Relaxed structures: HfTi2N2

In HfTi2N2, a fraction x of the N atoms was replaced by C. Every composition used one cell of 10 atoms with 4 of these sites, and the atoms and the lattice relaxed.

HfTi2N2 (C2/m), relaxed in r2SCAN (our DFT code):
{"group": "C2/m", "cell": {"a": 5.155, "b": 9.607, "c": 3.118, "beta": 127.18}, "sites": [["Hf", "2a", 0, 0, 0], ["N", "4h", 0, 0.1652, 0.5], ["Ti", "4g", 0, 0.3112, 0]]}

HfTi2N2 (C2/m), relaxed in PBEsol (our DFT code):
{"group": "C2/m", "cell": {"a": 5.131, "b": 9.534, "c": 3.097, "beta": 127.11}, "sites": [["Hf", "2a", 0, 0, 0], ["N", "4h", 0, 0.1658, 0.5], ["Ti", "4g", 0, 0.3109, 0]]}

HfTi2N2 (started in C2/m), relaxed in r2SCAN-L (VASP):
{"group": "Immm", "cell": {"a": 3.117, "b": 4.116, "c": 9.596}, "sites": [["Hf", "2a", 0, 0, 0], ["N", "4j", 0, 0.5, 0.3351], ["Ti", "4i", 0, 0, 0.3126]]}

HfTi2N2 (C2/m), relaxed in r2SCAN+SOC (our DFT code):
{"group": "C2/m", "cell": {"a": 5.155, "b": 9.602, "c": 3.117, "beta": 127.18}, "sites": [["Hf", "2a", 0, 0, 0], ["N", "4h", 0, 0.1651, 0.5], ["Ti", "4g", 0, 0.3113, 0]]}

HfTi2N2 (C2/m), relaxed in HSE06 (our DFT code):
{"group": "C2/m", "cell": {"a": 5.126, "b": 9.604, "c": 3.111, "beta": 127.28}, "sites": [["Hf", "2a", 0, 0, 0], ["N", "4h", 0, 0.1657, 0.5], ["Ti", "4g", 0, 0.3096, 0]]}

Hf2Ti4CN3 (C2), relaxed in PBEsol (our DFT code):
{"group": "C2", "cell": {"a": 5.171, "b": 9.571, "c": 5.169, "beta": 106.06}, "sites": [["C", "2a", 0, 0.4169, 0], ["Hf", "4c", 0.2492, 0.7498, 0.7505], ["N", "2a", 0, 0.0834, 0], ["N", "2b", 0, 0.5831, 0.5], ["N", "2b", 0, 0.9163, 0.5], ["Ti", "4c", 0.2485, 0.0608, 0.7484], ["Ti", "4c", 0.2493, 0.9396, 0.2508]]}

Hf2Ti4CN3 (C2), relaxed in r2SCAN+SOC (our DFT code):
{"group": "C2", "cell": {"a": 5.195, "b": 9.644, "c": 5.195, "beta": 105.98}, "sites": [["C", "2a", 0, 0.4164, 0], ["Hf", "4c", 0.2495, 0.7499, 0.7507], ["N", "2a", 0, 0.0839, 0], ["N", "2b", 0, 0.5838, 0.5], ["N", "2b", 0, 0.9158, 0.5], ["Ti", "4c", 0.2488, 0.0609, 0.7486], ["Ti", "4c", 0.2495, 0.9393, 0.2506]]}

HfTi2CN (Imm2), relaxed in r2SCAN (our DFT code):
{"group": "Imm2", "cell": {"a": 3.143, "b": 4.189, "c": 9.673}, "sites": [["C", "2b", 0, 0.5, 0.6673], ["Hf", "2a", 0, 0, 0.9995], ["N", "2b", 0, 0.5, 0.3326], ["Ti", "2a", 0, 0, 0.3118], ["Ti", "2a", 0, 0, 0.6888]]}

HfTi2CN (started in Imm2), relaxed in PBEsol (our DFT code):
{"group": "C2", "cell": {"a": 5.209, "b": 9.594, "c": 3.123, "beta": 126.82}, "sites": [["C", "2b", 0, 0.8324, 0.5], ["Hf", "2a", 0, 0.0007, 0], ["N", "2b", 0, 0.1679, 0.5], ["Ti", "2a", 0, 0.3112, 0], ["Ti", "2a", 0, 0.6878, 0]]}

HfTi2CN (started in Imm2), relaxed in r2SCAN-L (VASP):
{"group": "C2", "cell": {"a": 5.241, "b": 9.66, "c": 3.145, "beta": 126.85}, "sites": [["C", "2b", 0, 0.8327, 0.5], ["Hf", "2a", 0, 0.0006, 0], ["N", "2b", 0, 0.167, 0.5], ["Ti", "2a", 0, 0.3124, 0], ["Ti", "2a", 0, 0.6873, 0]]}

HfTi2CN (Imm2), relaxed in r2SCAN+SOC (our DFT code):
{"group": "Imm2", "cell": {"a": 3.142, "b": 4.189, "c": 9.668}, "sites": [["C", "2b", 0, 0.5, 0.6672], ["Hf", "2a", 0, 0, 0.9995], ["N", "2b", 0, 0.5, 0.3327], ["Ti", "2a", 0, 0, 0.3118], ["Ti", "2a", 0, 0, 0.6888]]}

HfTi2CN (started in Imm2), relaxed in HSE06 (our DFT code):
{"group": "C2", "cell": {"a": 5.21, "b": 9.669, "c": 3.132, "beta": 126.94}, "sites": [["C", "2b", 0, 0.8317, 0.5], ["Hf", "2a", 0, 0.0005, 0], ["N", "2b", 0, 0.1684, 0.5], ["Ti", "2a", 0, 0.3106, 0], ["Ti", "2a", 0, 0.6889, 0]]}

Hf2Ti4C3N (C2), relaxed in PBEsol (our DFT code):
{"group": "C2", "cell": {"a": 5.253, "b": 9.596, "c": 5.252, "beta": 106.58}, "sites": [["C", "2a", 0, 0.4189, 0], ["C", "2b", 0, 0.5806, 0.5], ["C", "2b", 0, 0.9189, 0.5], ["Hf", "4c", 0.2491, 0.2495, 0.2502], ["N", "2a", 0, 0.0813, 0], ["Ti", "4c", 0.2479, 0.9371, 0.248], ["Ti", "4c", 0.2492, 0.0636, 0.7508]]}

Hf2Ti4C3N (C2), relaxed in r2SCAN+SOC (our DFT code):
{"group": "C2", "cell": {"a": 5.283, "b": 9.675, "c": 5.282, "beta": 106.54}, "sites": [["C", "2a", 0, 0.0811, 0], ["C", "2a", 0, 0.4185, 0], ["C", "2b", 0, 0.9183, 0.5], ["Hf", "4c", 0.2494, 0.7496, 0.7503], ["N", "2b", 0, 0.5819, 0.5], ["Ti", "4c", 0.2481, 0.4376, 0.7481], ["Ti", "4c", 0.2494, 0.5629, 0.2507]]}

HfTi2C2 (Immm), relaxed in r2SCAN (our DFT code):
{"group": "Immm", "cell": {"a": 3.183, "b": 4.277, "c": 9.671}, "sites": [["C", "4j", 0, 0.5, 0.3302], ["Hf", "2a", 0, 0, 0], ["Ti", "4i", 0, 0, 0.3142]]}

HfTi2C2 (Immm), relaxed in PBEsol (our DFT code):
{"group": "Immm", "cell": {"a": 3.162, "b": 4.25, "c": 9.581}, "sites": [["C", "4j", 0, 0.5, 0.3297], ["Hf", "2a", 0, 0, 0], ["Ti", "4i", 0, 0, 0.3151]]}

HfTi2C2 (Immm), relaxed in r2SCAN-L (VASP):
{"group": "Immm", "cell": {"a": 3.185, "b": 4.278, "c": 9.652}, "sites": [["C", "4j", 0, 0.5, 0.3302], ["Hf", "2a", 0, 0, 0], ["Ti", "4i", 0, 0, 0.3151]]}

HfTi2C2 (Immm), relaxed in r2SCAN+SOC (our DFT code):
{"group": "Immm", "cell": {"a": 3.182, "b": 4.278, "c": 9.662}, "sites": [["C", "4j", 0, 0.5, 0.3302], ["Hf", "2a", 0, 0, 0], ["Ti", "4i", 0, 0, 0.3142]]}

HfTi2C2 (Immm), relaxed in HSE06 (our DFT code):
{"group": "Immm", "cell": {"a": 3.173, "b": 4.253, "c": 9.661}, "sites": [["C", "4j", 0, 0.5, 0.3292], ["Hf", "2a", 0, 0, 0], ["Ti", "4i", 0, 0, 0.3138]]}
